Relaxed structures: CdZnSSe

In CdZnSSe, every Zn atom was replaced by Mg, Mn or Hg. Each began in the structure of CdZnSSe, and the atoms and the lattice relaxed within its symmetry.

CdZnSSe (Pmm2), relaxed in PBEsol (VASP):
{"group": "Pmm2", "cell": {"a": 4.013, "b": 4.038, "c": 11.587}, "sites": [["Cd", "1a", 0, 0, 0.0249], ["Cd", "1d", 0.5, 0.5, 0.7387], ["S", "1b", 0, 0.5, 0.1554], ["S", "1c", 0.5, 0, 0.368], ["Se", "1b", 0, 0.5, 0.5944], ["Se", "1c", 0.5, 0, 0.8811], ["Zn", "1a", 0, 0, 0.4756], ["Zn", "1d", 0.5, 0.5, 0.2618]]}

CdMgSSe (Pmm2), relaxed in PBEsol (VASP):
{"group": "Pmm2", "cell": {"a": 4.176, "b": 4.179, "c": 11.607}, "sites": [["Cd", "1a", 0, 0, 0.0186], ["Cd", "1d", 0.5, 0.5, 0.7452], ["Mg", "1a", 0, 0, 0.481], ["Mg", "1d", 0.5, 0.5, 0.2545], ["S", "1b", 0, 0.5, 0.1429], ["S", "1c", 0.5, 0, 0.3676], ["Se", "1b", 0, 0.5, 0.6083], ["Se", "1c", 0.5, 0, 0.882]]}

CdHgSSe (Pmm2), relaxed in PBEsol (VASP):
{"group": "Pmm2", "cell": {"a": 4.239, "b": 4.242, "c": 11.953}, "sites": [["Cd", "1a", 0, 0, 0.9883], ["Cd", "1d", 0.5, 0.5, 0.2487], ["Hg", "1a", 0, 0, 0.5117], ["Hg", "1d", 0.5, 0.5, 0.7513], ["S", "1b", 0, 0.5, 0.6315], ["S", "1c", 0.5, 0, 0.8713], ["Se", "1b", 0, 0.5, 0.1185], ["Se", "1c", 0.5, 0, 0.3787]]}

CdMnSSe (Pmm2), held on the lattice of CdZnSSe, spin-polarized, relaxed in PBEsol (VASP):
{"group": "Pmm2", "cell": {"a": 4.015, "b": 4.04, "c": 11.578}, "sites": [["Cd", "1a", 0, 0, 0.0226], ["Cd", "1d", 0.5, 0.5, 0.7422], ["Mn", "1a", 0, 0, 0.4768], ["Mn", "1d", 0.5, 0.5, 0.2586], ["S", "1b", 0, 0.5, 0.1505], ["S", "1c", 0.5, 0, 0.3677], ["Se", "1b", 0, 0.5, 0.6], ["Se", "1c", 0.5, 0, 0.8817]]}
